Relaxed structures: AuZn2Ga

The outermost plane of Au on both faces of a (110) film of AuZn2Ga was replaced by Ni, Ag or Hf. The film has 12 atoms in its cell. They relaxed, at the in-plane lattice that an earlier step gave it.

A (110) film of AuZn2Ga, about 7 Å thick, relaxed in PBEsol:
12
Lattice="5.1784 0 0 0 4.9108 0 0 0 17.9103" pbc="T T F"
Ga 2.589 2.455 6.434
Zn 1.281 0 6.481
Zn 3.897 0 6.481
Au 0 2.455 6.511
Au 0 0 8.955
Ga 2.589 0 8.955
Zn 1.296 2.455 8.955
Zn 3.882 2.455 8.955
Zn 1.281 0 11.43
Zn 3.897 0 11.43
Au 0 2.455 11.399
Ga 2.589 2.455 11.476

A (110) film of AuZn2Ga, about 7 Å thick, relaxed in r2SCAN:
12
Lattice="5.1784 0 0 0 4.9108 0 0 0 17.9103" pbc="T T F"
Zn 1.283 0 6.443
Zn 3.895 0 6.443
Au 0 2.455 6.448
Ga 2.589 2.455 6.404
Au 0 0 8.955
Ga 2.589 0 8.955
Zn 1.293 2.455 8.955
Zn 3.885 2.455 8.955
Zn 1.283 0 11.467
Zn 3.895 0 11.467
Au 0 2.455 11.462
Ga 2.589 2.455 11.507

A (110) film of AuZn2Ga, about 7 Å thick, with Ni for the outermost Au, relaxed in PBEsol:
12
Lattice="5.1784 0 0 0 4.9108 0 0 0 18.0416" pbc="T T F"
Zn 1.25 0 6.584
Zn 3.928 0 6.584
Ga 2.589 2.455 6.659
Ni 0 2.455 6.888
Au 0 0 9.021
Ga 2.589 0 9.021
Zn 1.275 2.455 9.021
Zn 3.903 2.455 9.021
Ni 0 2.455 11.154
Ga 2.589 2.455 11.382
Zn 1.25 0 11.458
Zn 3.928 0 11.458

A (110) film of AuZn2Ga, about 7 Å thick, with Ni for the outermost Au, relaxed in r2SCAN:
12
Lattice="5.1784 0 0 0 4.9108 0 0 0 18.0416" pbc="T T F"
Zn 1.25 0 6.555
Zn 3.928 0 6.555
Ga 2.589 2.455 6.644
Ni 0 2.455 6.867
Au 0 0 9.021
Ga 2.589 0 9.021
Zn 1.275 2.455 9.021
Zn 3.904 2.455 9.021
Ni 0 2.455 11.175
Ga 2.589 2.455 11.398
Zn 1.25 0 11.486
Zn 3.928 0 11.486

A (110) film of AuZn2Ga, about 7 Å thick, with Ag for the outermost Au, relaxed in PBEsol:
12
Lattice="5.1784 0 0 0 4.9108 0 0 0 18.0416" pbc="T T F"
Zn 1.293 0 6.524
Zn 3.885 0 6.524
Ga 2.589 2.455 6.526
Ag 0 2.455 6.565
Au 0 0 9.021
Ga 2.589 0 9.021
Zn 1.297 2.455 9.021
Zn 3.881 2.455 9.021
Zn 1.293 0 11.517
Zn 3.885 0 11.517
Ag 0 2.455 11.477
Ga 2.589 2.455 11.515

A (110) film of AuZn2Ga, about 7 Å thick, with Ag for the outermost Au, relaxed in r2SCAN:
12
Lattice="5.1784 0 0 0 4.9108 0 0 0 18.0416" pbc="T T F"
Zn 1.297 0 6.477
Zn 3.881 0 6.477
Ag 0 2.455 6.49
Ga 2.589 2.455 6.495
Au 0 0 9.021
Ga 2.589 0 9.021
Zn 1.296 2.455 9.021
Zn 3.882 2.455 9.021
Ga 2.589 2.455 11.546
Zn 1.297 0 11.565
Zn 3.881 0 11.565
Ag 0 2.455 11.552

A (110) film of AuZn2Ga, about 7 Å thick, with Hf for the outermost Au, relaxed in PBEsol:
12
Lattice="5.1784 0 0 0 4.9108 0 0 0 18.0416" pbc="T T F"
Zn 1.309 0 6.471
Zn 3.87 0 6.471
Hf 0 2.455 6.526
Ga 2.589 2.455 6.81
Au 0 0 9.021
Ga 2.589 0 9.021
Zn 1.252 2.455 9.021
Zn 3.926 2.455 9.021
Ga 2.589 2.455 11.231
Hf 0 2.455 11.516
Zn 1.309 0 11.571
Zn 3.87 0 11.571

A (110) film of AuZn2Ga, about 7 Å thick, with Hf for the outermost Au, relaxed in r2SCAN:
12
Lattice="5.1784 0 0 0 4.9108 0 0 0 18.0416" pbc="T T F"
Zn 1.314 0 6.443
Zn 3.864 0 6.443
Hf 0 2.455 6.493
Ga 2.589 2.455 6.801
Au 0 0 9.021
Ga 2.589 0 9.021
Zn 1.253 2.455 9.021
Zn 3.926 2.455 9.021
Ga 2.589 2.455 11.241
Hf 0 2.455 11.549
Zn 1.314 0 11.598
Zn 3.864 0 11.598
